Monoclinic Ag2LuGaSe2Te2 from first principles

Ag2LuGaSe2Te2 was derived from Ag2InGaSe2Te2 (C2) by replacing In by Lu.

The geometry is from HSE06 (our DFT code, 420 eV cutoff) under symmetry constraints. Values from r2SCAN (our DFT code) and the machine-learned potential PET-MAD-S 1.6 follow a separate relaxation.

Computing times, on virtual CPUs of a shared AMD EPYC server
Method | k-points | One run
HSE06 (our DFT code) | 3×3×3 | 73 s on 2 CPUs
r2SCAN (our DFT code) | 5×5×6 | 2.6 min on 1 CPU
r2SCAN+D3(BJ)-ATM (our DFT code) | 5×5×6 | 2 min on 1 CPU
MS-PBEl (VASP) | 5×5×6 | not given
B3PW91 (VASP) | 3×3×4 | not given
PET-MAD-S 1.6 | n/a | 1 s on 1 CPU
One run is the wall time to compute the 8-atom cell from scratch, at fixed geometry with those k-points, plus any analysis of its bands, orbitals and charges, which differs between methods. Semilocal runs correct the energies, forces and stresses of HSE06 (our DFT code) for a coarse k-mesh, and a single run's time leaves them out.

Spin-orbit coupling is left out of the properties listed below, though the crystal holds Te. The HSE06 k-mesh is coarse, which can put its gap about 0.05 eV off.

The crystal is monoclinic, C2 (No. 5), with a = 8.775 Å, b = 12.368 Å, c = 6.244 Å, β = 134.1°. Its sites are Ga 2b (0, 0.7592, 1/2); Se 4c (0.277, 0.3739, 0.507); Ag 2a (0, 0.9976, 0), 2b (0, 0.2673, 1/2); Lu 2a (0, 0.4885, 0); Te 4c (0.257, 0.1395, 0.020).

Property | Method and value
Band gap (eV) | HSE06 gives 1.71, r2SCAN gives 1.25
Formation energy (eV/atom) | HSE06 gives −0.748, r2SCAN gives −0.702, PET-MAD-S 1.6 gives −0.690
Volume per atom (Å³) | HSE06 gives 30.43, r2SCAN gives 30.00, PET-MAD-S 1.6 gives 29.76
Bulk modulus (GPa) | PET-MAD-S 1.6 gives 45
Harmonic-mean electron mass (m_e) | r2SCAN gives 0.219
Harmonic-mean hole mass (m_e) | r2SCAN gives 0.71

In HSE06 the gap is indirect. LDA in the program GPAW disagrees on the band gap, giving 0.67 eV. PBEsol in our DFT code disagrees on the band gap, giving 0.73 eV.

At 0 K, HSE06 finds no imaginary vibration at the zone centre, though PBEsol in our DFT code finds a vibration that is very soft or unstable.